Relaxed structures: KInP

One point defect at a time was put into KInP: P vacancy; In vacancy; Li interstitial. The perfect cell has 36 atoms. Its lattice was held, and the atoms relaxed.

KInP (C2/m), relaxed in r2SCAN:
{"group": "C2/m", "cell": {"a": 10.964, "b": 4.229, "c": 7.689, "beta": 100.83}, "sites": [["In", "4i", 0.1224, 0.5, 0.9496], ["K", "4i", 0.1202, 0, 0.3346], ["P", "4i", 0.1826, 0, 0.7792]]}

KInP (C2/m), relaxed in PBEsol:
{"group": "C2/m", "cell": {"a": 10.864, "b": 4.191, "c": 7.621, "beta": 100.86}, "sites": [["In", "4i", 0.1224, 0.5, 0.9497], ["K", "4i", 0.1199, 0, 0.3332], ["P", "4i", 0.1824, 0, 0.7767]]}

A neutral P vacancy in KInP (C2/m), 36-atom cell, relaxed in r2SCAN:
35
Lattice="-4.0314 6.3429 -7.5548 4.0314 6.3429 7.5548 10.964 0 0.0084" pbc="T T T"
In 0.048 6.343 -7.15
P 4.628 6.343 -5.848
K 7.748 6.343 -5.031
K 4.665 2.122 -2.5
K -0.791 4.153 -2.521
K 4.628 6.343 -2.501
K -0.791 8.533 -2.521
K 4.665 10.564 -2.5
P 7.809 2.102 -1.657
P 2.319 4.217 -1.655
P 2.319 8.469 -1.655
P 7.809 10.584 -1.657
In 6.991 4.367 -0.497
In 6.991 8.319 -0.497
In 1.412 2.111 -0.35
In 1.39 6.343 -0.433
In 1.412 10.575 -0.35
In 9.449 6.343 0.34
In 9.53 2.126 0.396
In 4.089 4.244 0.4
In 4.089 8.442 0.4
In 9.53 10.56 0.396
P 3.076 6.343 1.65
P 3.156 2.106 1.698
P 8.626 4.242 1.692
P 8.626 8.444 1.692
P 3.156 10.579 1.698
K 6.316 2.129 2.51
K 6.283 6.343 2.529
K 6.316 10.557 2.51
K 11.772 4.23 2.557
K 11.772 8.456 2.557
K 3.208 6.343 5.027
P 6.358 6.343 5.913
In 10.947 6.343 7.192

A neutral P vacancy in KInP (C2/m), 36-atom cell, relaxed in PBEsol:
35
Lattice="-3.9927 6.287 -7.4861 3.9927 6.287 7.4861 10.8643 0 0.0053" pbc="T T T"
In 0.052 6.287 -7.093
P 4.588 6.287 -5.793
K 7.682 6.287 -5.026
K 4.62 2.103 -2.467
K -0.781 4.125 -2.494
K 4.589 6.287 -2.486
K -0.781 8.449 -2.494
K 4.62 10.471 -2.467
P 7.731 2.105 -1.659
P 2.303 4.183 -1.66
P 2.303 8.391 -1.66
P 7.731 10.469 -1.659
In 6.928 4.353 -0.481
In 6.928 8.221 -0.481
In 1.399 2.098 -0.35
In 1.377 6.287 -0.426
In 1.399 10.476 -0.35
In 9.372 6.287 0.344
In 9.44 2.117 0.387
In 4.054 4.213 0.394
In 4.054 8.361 0.394
In 9.44 10.457 0.387
P 3.131 2.09 1.693
P 8.547 4.207 1.702
P 3.043 6.287 1.655
P 8.547 8.367 1.702
P 3.131 10.484 1.693
K 6.258 2.108 2.471
K 11.665 4.187 2.527
K 6.221 6.287 2.507
K 11.665 8.387 2.527
K 6.258 10.466 2.471
K 3.166 6.287 5.001
P 6.293 6.287 5.842
In 10.848 6.287 7.114

A neutral In vacancy in KInP (C2/m), 36-atom cell, spin-polarized, relaxed in r2SCAN:
35
Lattice="-4.0314 6.3429 -7.5548 4.0314 6.3429 7.5548 10.964 0 0.0084" pbc="T T T"
P 4.646 6.343 -5.885
K 2.226 4.25 -5.03
K 7.899 6.343 -5.018
K 2.226 8.435 -5.03
K -0.803 4.204 -2.556
K -0.803 8.482 -2.556
K 4.634 6.343 -2.5
P 2.308 4.217 -1.663
P 2.308 8.469 -1.663
P 7.77 2.154 -1.639
P 7.8 6.343 -1.641
P 7.77 10.532 -1.639
In 1.566 1.989 -0.379
In 1.422 6.343 -0.401
In 1.566 10.697 -0.379
In 6.864 4.263 -0.32
In 6.864 8.423 -0.32
In 9.641 2.167 0.399
In 4 4.207 0.417
In 9.535 6.343 0.396
In 4 8.479 0.417
In 9.641 10.519 0.399
P 3.125 6.343 1.633
P 3.148 2.172 1.687
P 8.625 4.233 1.683
P 8.625 8.452 1.683
P 3.148 10.514 1.687
K 11.762 4.242 2.53
K 6.253 6.343 2.509
K 11.762 8.444 2.53
K 3.153 6.343 4.907
K 8.599 4.324 5.132
K 8.599 8.362 5.132
P 6.16 6.343 5.679
In 11.278 6.343 7.119

A neutral In vacancy in KInP (C2/m), 36-atom cell, spin-polarized, relaxed in PBEsol:
35
Lattice="-3.9927 6.287 -7.4861 3.9927 6.287 7.4861 10.8643 0 0.0053" pbc="T T T"
P 4.606 6.287 -5.818
K 2.212 4.212 -4.991
K 7.818 6.287 -4.975
K 2.212 8.362 -4.991
K -0.795 4.169 -2.527
K 4.589 6.287 -2.459
K -0.795 8.405 -2.527
P 2.286 4.177 -1.659
P 2.286 8.397 -1.659
P 7.7 2.138 -1.642
P 7.73 6.287 -1.642
P 7.7 10.436 -1.642
In 1.549 1.966 -0.378
In 1.408 6.287 -0.393
In 1.549 10.608 -0.378
In 6.803 4.224 -0.319
In 6.803 8.35 -0.319
In 9.55 2.142 0.385
In 3.964 4.164 0.416
In 9.449 6.287 0.392
In 3.964 8.41 0.416
In 9.55 10.432 0.385
P 3.097 6.287 1.636
P 3.129 2.123 1.676
P 8.549 4.193 1.681
P 8.549 8.381 1.681
P 3.129 10.451 1.676
K 11.663 4.192 2.49
K 6.196 6.287 2.471
K 11.663 8.382 2.49
K 3.119 6.287 4.876
K 8.521 4.287 5.093
K 8.521 8.287 5.093
P 6.102 6.287 5.599
In 11.144 6.287 7.061

A neutral Li interstitial in KInP (C2/m), 36-atom cell, relaxed in r2SCAN:
37
Lattice="-4.0314 6.3429 -7.5548 4.0314 6.3429 7.5548 10.964 0 0.0084" pbc="T T T"
In 0.085 6.346 -7.129
P 4.651 6.332 -5.896
K 7.795 6.353 -5.028
K 2.341 8.366 -4.983
K 4.704 6.358 -2.563
K -0.816 4.229 -2.547
K 4.642 10.572 -2.476
K -0.783 8.309 -2.376
P 7.836 2.127 -1.663
P 2.318 4.229 -1.714
P 7.836 6.33 -1.663
P 7.873 10.572 -1.709
P 2.359 8.413 -1.601
In 6.913 4.229 -0.414
In 6.94 8.46 -0.398
In 1.442 10.572 -0.393
In 1.432 2.167 -0.347
In 1.432 6.291 -0.347
In 4.114 4.229 0.217
In 9.543 2.145 0.428
In 9.543 6.312 0.428
In 4.117 8.454 0.426
In 9.602 10.572 0.375
P 3.21 2.19 1.72
P 8.545 4.229 1.7
P 3.21 6.267 1.72
P 8.682 8.468 1.658
P 3.184 10.572 1.685
K 11.827 8.447 2.527
K 6.341 10.572 2.51
K 11.546 4.229 2.569
K 6.373 6.434 2.572
Li 3.58 4.229 2.916
K 8.735 8.442 4.992
K 3.248 6.491 5.179
P 6.39 6.388 5.954
In 10.971 6.34 7.156

A neutral Li interstitial in KInP (C2/m), 36-atom cell, relaxed in PBEsol:
37
Lattice="-3.9927 6.287 -7.4861 3.9927 6.287 7.4861 10.8643 0 0.0053" pbc="T T T"
In 0.084 6.291 -7.07
P 4.609 6.275 -5.827
K 7.724 6.294 -4.996
K 2.322 8.29 -4.951
K -0.81 4.191 -2.513
K 4.66 6.3 -2.53
K 4.597 10.478 -2.45
K -0.781 8.234 -2.348
P 7.763 2.109 -1.665
P 2.296 4.191 -1.719
P 7.763 6.274 -1.665
P 7.8 10.478 -1.715
P 2.333 8.338 -1.61
In 6.848 4.191 -0.406
In 6.876 8.388 -0.396
In 1.426 10.478 -0.395
In 1.419 2.148 -0.344
In 1.419 6.235 -0.344
In 4.071 4.191 0.221
In 9.457 2.127 0.42
In 9.457 6.256 0.42
In 4.077 8.379 0.416
In 9.513 10.478 0.365
P 3.178 2.164 1.717
P 8.47 4.191 1.701
P 3.178 6.219 1.717
P 8.602 8.395 1.659
P 3.153 10.478 1.683
K 11.457 4.191 2.531
K 6.315 6.379 2.535
K 11.717 8.376 2.49
K 6.28 10.478 2.476
Li 3.595 4.191 2.927
K 8.653 8.37 4.956
K 3.212 6.436 5.138
P 6.326 6.331 5.876
In 10.868 6.282 7.09
